Crystal record: Li9Ge4 (P63/mmc)

The starting structure is Materials Project mp-2362521.

Method
We optimised the atoms and lattice with plane-wave PBE in GPAW, keeping the symmetry. For comparison we relaxed it with the machine-learned potential PET-MAD-S 1.6.

Computing times, on virtual CPUs of a shared server
Method | k-points | One run
PBE (GPAW) | 8×8×1 | 80 s on 2 CPUs
revTPSS (VASP) | 8×8×1 | not given
PET-MAD-S 1.6 | n/a | under 1 s on 1 CPU
One run is the wall time to compute the 26-atom cell from scratch, at fixed geometry with those k-points, plus any analysis of its bands, orbitals and charges, which differs between methods.

The density of states is a broadened average over interpolated bands, and can be 20% or more from the value at the Fermi level itself.

Properties
Property | PBE | PET-MAD-S 1.6
Formation energy (eV/atom) | −0.347 | −0.376
Volume per atom (Å³) | 15.87 | 15.55
Bulk modulus (GPa) | 34 | 32
Density of states within 0.4 eV of E_F (states/eV per atom) | 0.20 | n/a
Shear modulus (GPa) | 25 | 27
Highest phonon at Γ (cm⁻¹) | 421 | 422

It has no band gap in PBE.

Stability
At 0 K, PBE finds no imaginary vibration at the zone centre.

Structure
The crystal is hexagonal, P63/mmc (No. 194), with a = 4.475 Å, c = 23.795 Å. Its sites are Li 2d (2/3, 1/3, 1/4), 4f (2/3, 1/3, 0.0170), 4f (2/3, 1/3, 0.1315), 4f (1/3, 2/3, 0.0932), 4e (0, 0, 0.1767); Ge 4e (0, 0, 0.0545), 4f (1/3, 2/3, 0.1992).